Relaxed structures: Bi2Sb2Se3Te3

Hydrostatic pressure was applied to Bi2Sb2Se3Te3. The atoms and the lattice relaxed at each pressure.

Bi2Sb2Se3Te3 (Cm), at 1.5 GPa, relaxed in PBE+D3(BJ):
{"group": "Cm", "cell": {"a": 19.318, "b": 4.169, "c": 7.223, "beta": 97.16}, "sites": [["Bi", "2a", 0.1053, 0, 0.6967], ["Bi", "2a", 0.1059, 0.5, 0.2073], ["Sb", "2a", 0.3912, 0, 0.7959], ["Sb", "2a", 0.3924, 0.5, 0.2979], ["Se", "2a", 0.1884, 0, 0.3965], ["Se", "2a", 0.3144, 0.5, 0.601], ["Se", "2a", 0.3154, 0, 0.1086], ["Te", "2a", 0.1989, 0.5, 0.8999], ["Te", "2a", 0.4929, 0, 0.499], ["Te", "2a", 0.4953, 0.5, 0.9972]]}

Bi2Sb2Se3Te3 (Cm), at 3 GPa, relaxed in PBE+D3(BJ):
{"group": "Cm", "cell": {"a": 19.095, "b": 4.136, "c": 7.164, "beta": 97.18}, "sites": [["Bi", "2a", 0.3933, 0, 0.7918], ["Bi", "2a", 0.3942, 0.5, 0.3037], ["Sb", "2a", 0.1082, 0, 0.7024], ["Sb", "2a", 0.1096, 0.5, 0.2044], ["Se", "2a", 0.1863, 0.5, 0.8911], ["Se", "2a", 0.1875, 0, 0.4003], ["Se", "2a", 0.3091, 0.5, 0.6028], ["Te", "2a", 0.0047, 0, 0.0029], ["Te", "2a", 0.0074, 0.5, 0.501], ["Te", "2a", 0.2998, 0, 0.0996]]}

Bi2Sb2Se3Te3 (Cm), at 4.5 GPa, relaxed in PBE+D3(BJ):
{"group": "Cm", "cell": {"a": 18.939, "b": 4.104, "c": 7.107, "beta": 97.19}, "sites": [["Bi", "2a", 0.1062, 0, 0.6962], ["Bi", "2a", 0.1072, 0.5, 0.2085], ["Sb", "2a", 0.3898, 0, 0.7954], ["Sb", "2a", 0.3916, 0.5, 0.2976], ["Se", "2a", 0.1926, 0, 0.3976], ["Se", "2a", 0.311, 0.5, 0.5986], ["Se", "2a", 0.3125, 0, 0.1092], ["Te", "2a", 0.2014, 0.5, 0.9008], ["Te", "2a", 0.4925, 0, 0.4991], ["Te", "2a", 0.4952, 0.5, 0.997]]}
